Cubic CaLaCuGa from first principles

The starting structure is a calculated one from the Alexandria database (agm001341448).

Method
r2SCAN: meta-GGA DFT (our DFT code), gave the structure
HSE06: hybrid DFT (our DFT code), relaxed for itself

Computing times, on virtual CPUs of a shared AMD EPYC server
Method | k-points | One run
r2SCAN (our DFT code) | 9×9×9 | 30 s on 1 CPU
MS2 (VASP) | 9×9×9 | not given
MS-B86bl (VASP) | 9×9×9 | not given
HSE06 (our DFT code) | 7×7×7 | 36 s on 4 CPUs
One run is the wall time to compute the 4-atom cell from scratch, at fixed geometry with those k-points, plus any analysis of its bands, orbitals and charges, which differs between methods.

The plasma energy is the unscreened one, from the bands' slopes on the Fermi surface, which was sampled on a fine grid of its own, and not on the k-mesh. It is not the plasmon's energy, which is shifted by transitions between bands. Among metals that have been measured, Drude fits to optical data mostly come within 10% of such values for simple and noble metals. They are up to about 40% lower for transition metals and their compounds, and lower still for strongly correlated ones. The resistivity is only the part that phonons cause in a perfect, ordered crystal, by the Boltzmann equation with harmonic phonons and no thermal expansion. In tests, half of 74 compounds measured 1.1 to 2 times r2SCAN's value, or 1.2 to 2.1 times PBEsol's, in part from their defects. A quarter measured more, carbides often several times as much, and a few about a third less than was computed. HSE06 tends to make a metal's bands too wide and its moments too large, so a GGA is often nearer to measurement.

Structure
Cubic, F-43m (No. 216), with a = 7.323 Å
Ca 4a (0, 0, 0)
Cu 4c (1/4, 1/4, 1/4)
Ga 4d (1/4, 1/4, 3/4)
La 4b (0, 0, 1/2)

Stability
At 0 K, r2SCAN finds no imaginary vibration in a supercell of 32 atoms, though the machine-learned potential PET-MAD-S 1.6 finds it unstable, with imaginary vibration in a supercell of 32 atoms (down to 39i cm⁻¹).

Properties
Property | Method and value
Formation energy (eV/atom) | r2SCAN gives −0.347, HSE06 gives −0.361
Volume per atom (Å³) | r2SCAN gives 24.54, HSE06 gives 25.13
Resistivity from phonons at 300 K (mean over directions), in μΩ cm | r2SCAN gives 46.4
Drude plasma energy (mean over directions), in eV | r2SCAN gives 4.40

It has no band gap in r2SCAN, and the states at the Fermi level are mainly Ga p and La d. It has none in HSE06 either.